Relaxed structures: In4Ga4Se7Te

One point defect at a time was put into In4Ga4Se7Te: Ga vacancy (site 2 of 4); Te-on-In antisite (site 4 of 4). The perfect cell has 32 atoms. Its lattice was held, and the atoms relaxed.

In4Ga4Se7Te (P1), relaxed in r2SCAN+rVV10:
32
Lattice="1.3016 3.9147 -6.6516 -1.3015 3.9152 6.6519 17.0514 -1.9574 -0.0472" pbc="T T T"
Se 15.399 1.966 -5.01
Se 6.923 1.949 -4.281
Te 3.531 3.924 -3.937
Se 11.856 1.948 -3.433
In 1.745 1.966 -3.121
Ga 7.756 3.906 -2.995
In 10.329 3.906 -2.527
Se 14.739 0.01 -1.678
Se 14.739 3.925 -1.678
Se 6.233 -0.009 -1.076
Se 6.233 3.906 -1.075
Se 2.628 1.968 -0.671
Se 2.628 5.882 -0.671
Ga 15.607 1.967 -0.365
Se 11.159 -0.009 0.007
Se 11.159 3.906 0.007
In 1.12 0.01 0.171
In 1.12 3.924 0.171
In 7.33 1.948 0.323
In 7.33 5.863 0.323
Ga 9.889 1.949 0.863
Ga 9.889 5.863 0.863
Se 14.097 1.966 1.641
Se 5.621 1.949 2.371
Te 2.229 3.924 2.715
Ga 14.942 0.008 2.965
Ga 14.942 3.923 2.965
Se 10.555 1.949 3.218
In 0.443 1.966 3.531
Ga 6.455 3.906 3.656
In 9.027 3.906 4.124
Ga 14.306 1.967 6.287

A neutral Ga vacancy (site 2 of 4) in In4Ga4Se7Te (P1), 32-atom cell, spin-polarized, relaxed in r2SCAN+D3(BJ):
31
Lattice="1.3023 3.9154 -6.6562 -1.302 3.916 6.6566 17.0731 -1.9572 -0.0446" pbc="T T T"
Se 15.496 1.964 -5.048
Se 7.21 1.908 -4.322
Te 3.632 3.92 -4.003
In 1.847 1.954 -3.182
Se 11.203 1.64 -3.121
Ga 7.768 3.912 -3.045
In 10.247 3.911 -2.251
Se 14.83 0.01 -1.735
Se 14.825 3.919 -1.737
Se 6.249 3.911 -1.108
Se 2.692 1.96 -0.721
Se 2.697 5.882 -0.724
Ga 15.696 1.964 -0.411
In 1.183 0.003 0.119
In 1.199 3.923 0.135
In 7.48 1.975 0.227
Se 11.203 3.908 0.242
In 7.479 5.846 0.227
Se 11.169 -0.008 0.407
Ga 9.959 1.934 1.115
Ga 9.957 5.882 1.115
Se 14.195 1.964 1.608
Se 5.91 2.004 2.334
Te 2.35 3.918 2.67
Ga 15.045 0.005 2.921
Ga 15.05 3.92 2.923
In 0.54 1.966 3.473
Se 9.903 2.264 3.534
In 7.594 3.912 3.541
Se 5.582 3.911 5.312
Ga 14.381 1.965 6.239

A neutral Ga vacancy (site 2 of 4) in In4Ga4Se7Te (P1), 32-atom cell, spin-polarized, relaxed in rVV10:
31
Lattice="1.3358 4.0201 -6.83 -1.3347 4.0182 6.8291 16.8681 -2.0073 -0.1705" pbc="T T T"
Se 15.279 2.021 -5.296
Se 7.06 1.969 -4.489
Te 3.685 4.02 -4.119
Se 11.178 1.681 -3.271
In 1.899 1.998 -3.26
Ga 7.675 4.02 -3.187
In 10.207 4.017 -2.4
Se 14.577 0.014 -1.904
Se 14.573 4.024 -1.906
Se 6.122 4.017 -1.19
Se 2.748 2.012 -0.741
Se 2.756 6.037 -0.746
Ga 15.472 2.017 -0.549
In 1.215 0.001 0.114
In 1.239 4.028 0.141
In 7.338 2.015 0.181
Se 11.124 4.011 0.17
In 7.336 6.018 0.183
Se 11.125 -0.011 0.337
Ga 9.865 1.973 1.073
Ga 9.863 6.049 1.073
Se 13.943 2.018 1.53
Se 5.727 2.052 2.338
Te 2.388 4.016 2.737
Ga 14.803 0.008 2.881
Ga 14.808 4.023 2.881
In 0.558 2.017 3.568
Se 9.844 2.33 3.557
In 7.448 4.018 3.578
Se 5.381 4.016 5.391
Ga 14.118 2.018 6.272

A neutral Ga vacancy (site 2 of 4) in In4Ga4Se7Te (P1), 32-atom cell, spin-polarized, relaxed in r2SCAN+rVV10:
31
Lattice="1.3016 3.9147 -6.6516 -1.3015 3.9152 6.6519 17.0514 -1.9574 -0.0472" pbc="T T T"
Se 15.463 1.964 -5.047
Se 7.204 1.903 -4.319
Te 3.631 3.92 -4
In 1.841 1.955 -3.18
Se 11.203 1.639 -3.119
Ga 7.761 3.91 -3.043
In 10.24 3.908 -2.251
Se 14.798 0.011 -1.737
Se 14.792 3.919 -1.741
Se 6.237 3.909 -1.107
Se 2.689 1.961 -0.72
Se 2.695 5.882 -0.723
Ga 15.666 1.964 -0.414
In 1.176 0.003 0.119
In 1.192 3.924 0.135
In 7.476 1.975 0.226
Se 11.204 3.906 0.24
In 7.475 5.842 0.226
Se 11.164 -0.01 0.397
Ga 9.956 1.933 1.112
Ga 9.954 5.879 1.111
Se 14.164 1.964 1.604
Se 5.904 2.004 2.333
Te 2.348 3.918 2.668
Ga 15.017 0.006 2.916
Ga 15.021 3.921 2.918
In 0.535 1.966 3.471
Se 9.903 2.262 3.532
In 7.594 3.91 3.541
Se 5.576 3.909 5.307
Ga 14.351 1.965 6.232

A neutral Te-on-In antisite (site 4 of 4) in In4Ga4Se7Te (P1), 32-atom cell, spin-polarized, relaxed in r2SCAN+D3(BJ):
32
Lattice="1.3023 3.9154 -6.6562 -1.302 3.916 6.6566 17.0731 -1.9572 -0.0446" pbc="T T T"
Se 15.411 2.026 -5.039
Se 6.959 1.956 -4.331
Te 3.567 4.001 -3.968
Se 11.808 1.986 -3.413
In 1.754 2.049 -3.173
Ga 7.746 3.825 -2.93
In 10.302 3.913 -2.433
Se 14.753 0.057 -1.713
Se 14.762 3.985 -1.71
Se 6.242 3.69 -1.051
Se 2.62 2.015 -0.721
Se 2.597 5.934 -0.712
Ga 15.605 2.016 -0.411
Se 11.175 0.05 0.139
In 1.085 3.967 0.088
Se 11.169 3.964 0.113
In 1.12 0.069 0.151
In 7.26 5.829 0.173
Te 7.666 1.433 0.504
Ga 9.795 5.916 0.893
Ga 10.119 2.036 1.168
Se 14.129 2.027 1.625
Se 5.874 1.94 2.321
Te 2.194 4.001 2.616
Ga 14.971 0.059 2.939
Ga 14.967 3.995 2.941
In 0.455 2.033 3.485
Se 10.578 2.022 3.523
Ga 6.423 3.965 3.708
In 8.977 4.014 4.278
Se 4.599 3.274 5.05
Ga 14.324 2.024 6.272

A neutral Te-on-In antisite (site 4 of 4) in In4Ga4Se7Te (P1), 32-atom cell, spin-polarized, relaxed in rVV10:
32
Lattice="1.3358 4.0201 -6.83 -1.3347 4.0182 6.8291 16.8681 -2.0073 -0.1705" pbc="T T T"
Se 15.204 2.072 -5.292
Se 6.816 2.032 -4.479
Te 3.626 4.107 -4.08
Se 11.783 2.058 -3.571
In 1.807 2.098 -3.253
Ga 7.624 3.953 -3.039
In 10.235 4.022 -2.564
Se 14.51 0.047 -1.878
Se 14.521 4.083 -1.873
Se 6.069 3.833 -1.136
Se 2.698 2.05 -0.749
Se 2.659 6.075 -0.739
Ga 15.384 2.057 -0.556
Se 11.091 4.059 0.044
Se 11.114 0.048 0.075
In 1.166 0.06 0.144
In 1.12 4.05 0.058
In 7.116 5.984 0.154
Te 7.459 1.449 0.454
Ga 9.707 6.07 0.852
Ga 9.971 2.078 1.096
Se 13.893 2.075 1.546
Se 5.703 2.024 2.373
Te 2.209 4.101 2.649
Ga 14.731 0.052 2.898
Ga 14.733 4.093 2.901
Se 10.49 2.07 3.507
In 0.468 2.084 3.577
Ga 6.32 4.114 3.759
In 8.921 4.13 4.321
Se 4.45 3.385 5.131
Ga 14.08 2.067 6.309

A neutral Te-on-In antisite (site 4 of 4) in In4Ga4Se7Te (P1), 32-atom cell, spin-polarized, relaxed in r2SCAN+rVV10:
32
Lattice="1.3016 3.9147 -6.6516 -1.3015 3.9152 6.6519 17.0514 -1.9574 -0.0472" pbc="T T T"
Se 15.384 2.028 -5.036
Se 6.944 1.954 -4.334
Te 3.57 4.005 -3.961
Se 11.8 1.984 -3.411
In 1.754 2.052 -3.17
Ga 7.731 3.823 -2.931
In 10.289 3.911 -2.434
Se 14.725 0.059 -1.713
Se 14.735 3.985 -1.71
Se 6.223 3.685 -1.053
Se 2.623 2.015 -0.718
Se 2.6 5.935 -0.707
Ga 15.581 2.017 -0.411
Se 11.17 0.048 0.136
In 1.084 3.967 0.088
Se 11.166 3.962 0.108
In 1.119 0.07 0.154
In 7.252 5.821 0.169
Te 7.661 1.427 0.497
Ga 9.788 5.911 0.888
Ga 10.113 2.034 1.166
Se 14.103 2.028 1.624
Se 5.86 1.937 2.31
Te 2.197 4.004 2.615
Ga 14.949 0.061 2.938
Ga 14.945 3.996 2.939
In 0.456 2.036 3.485
Se 10.571 2.02 3.521
Ga 6.411 3.962 3.701
In 8.966 4.012 4.273
Se 4.586 3.27 5.046
Ga 14.301 2.025 6.268
